Relaxed structures: Ru2CuAl3

In Ru2CuAl3, every Cu atom was replaced by Pt or Au. Each began in the structure of Ru2CuAl3, and the atoms and the lattice relaxed within its symmetry.

Ru2CuAl3 (P4/mmm), relaxed in WC (GPAW):
{"group": "P4/mmm", "cell": {"a": 3.041, "c": 8.592}, "sites": [["Al", "1d", 0.5, 0.5, 0.5], ["Al", "2h", 0.5, 0.5, 0.1735], ["Cu", "1a", 0, 0, 0], ["Ru", "2g", 0, 0, 0.3253]]}

Ru2PtAl3 (P4/mmm), relaxed in WC (GPAW):
{"group": "P4/mmm", "cell": {"a": 3.023, "c": 8.922}, "sites": [["Al", "1d", 0.5, 0.5, 0.5], ["Al", "2h", 0.5, 0.5, 0.1802], ["Pt", "1a", 0, 0, 0], ["Ru", "2g", 0, 0, 0.333]]}

Ru2AuAl3 (P4/mmm), relaxed in WC (GPAW):
{"group": "P4/mmm", "cell": {"a": 3.08, "c": 8.901}, "sites": [["Al", "1d", 0.5, 0.5, 0.5], ["Al", "2h", 0.5, 0.5, 0.1905], ["Au", "1a", 0, 0, 0], ["Ru", "2g", 0, 0, 0.3327]]}

Ru2AuAl3 (P4/mmm), held on the lattice of Ru2CuAl3, relaxed in r2SCAN (our DFT code):
{"group": "P4/mmm", "cell": {"a": 3.036, "c": 8.592}, "sites": [["Al", "1d", 0.5, 0.5, 0.5], ["Al", "2h", 0.5, 0.5, 0.1879], ["Au", "1a", 0, 0, 0], ["Ru", "2g", 0, 0, 0.3321]]}

Ru2AuAl3 (P4/mmm), held on the lattice of Ru2CuAl3, relaxed in PBEsol (our DFT code):
{"group": "P4/mmm", "cell": {"a": 3.031, "c": 8.567}, "sites": [["Al", "1d", 0.5, 0.5, 0.5], ["Al", "2h", 0.5, 0.5, 0.1873], ["Au", "1a", 0, 0, 0], ["Ru", "2g", 0, 0, 0.3322]]}

Ru2AuAl3 (P4/mmm), held on the lattice of Ru2CuAl3, relaxed in WC (GPAW):
{"group": "P4/mmm", "cell": {"a": 3.041, "c": 8.592}, "sites": [["Al", "1d", 0.5, 0.5, 0.5], ["Al", "2h", 0.5, 0.5, 0.1876], ["Au", "1a", 0, 0, 0], ["Ru", "2g", 0, 0, 0.3326]]}
